Computed properties of InAl5NAs5 (P3m1)

InAl5NAs5 was derived from InAl5PAs5 (P3m1; itself made from AlAs by substitution) by replacing P by N.

The geometry is from r2SCAN (VASP, 520 eV cutoff) under symmetry constraints. Values from PBEsol (VASP) and the machine-learned potential SevenNet-0 follow a separate relaxation.

Computing times, on virtual CPUs of a shared Intel Xeon server
Method | k-points | One run
r2SCAN (VASP) | 7×7×1 | 3.6 min on 1 CPU
PBEsol (VASP) | 7×7×1 | 98 s on 1 CPU
r2SCAN+D3(BJ) (VASP) | 7×7×1 | 5.5 min on 4 CPUs
rMGGAC (VASP) | 7×7×1 | 58 min on 1 CPU
M05-2X (VASP) | 4×4×1 | 11 min on 4 CPUs
SevenNet-0 | n/a | under 1 s on 1 CPU
One run is the wall time to compute the 12-atom cell from scratch, at fixed geometry with those k-points, plus any analysis of its bands, orbitals and charges, which differs between methods.

A machine-learned potential finds that this structure, once disturbed, distorts and gains at least 86 meV per atom.

Property | r2SCAN | PBEsol | SevenNet-0
Formation energy (eV/atom) | −0.428 | −0.264 | −0.294
Volume per atom (Å³) | 21.58 | 21.56 | 22.24

It has no band gap in r2SCAN. M05-2X typically makes a semiconductor's gap 2.1 eV too wide. The hybrid M05-2X in the program VASP disagrees on the band gap, giving 2.05 eV. The hybrid HSE06 in the program VASP has no result, as it failed a test of convergence.

At 0 K, SevenNet-0 finds it unstable, with imaginary vibration at the zone centre (down to 157i cm⁻¹).

data_InAl5NAs5
_symmetry_space_group_name_H-M 'P3m1'
_symmetry_Int_Tables_number 156
_cell_length_a 3.918
_cell_length_b 3.918
_cell_length_c 19.472
_cell_angle_alpha 90
_cell_angle_beta 90
_cell_angle_gamma 120
loop_
_atom_site_label
_atom_site_fract_x
_atom_site_fract_y
_atom_site_fract_z
Al1 0 0 0.9963
Al2 0.3333 0.6667 0.1671
Al3 0 0 0.3377
Al4 0 0 0.656
Al5 0.3333 0.6667 0.8254
N1 0.3333 0.6667 0.6344
As1 0 0 0.1226
As2 0.3333 0.6667 0.2935
As3 0 0 0.463
As4 0 0 0.7816
As5 0.3333 0.6667 0.9518
In1 0.3333 0.6667 0.5226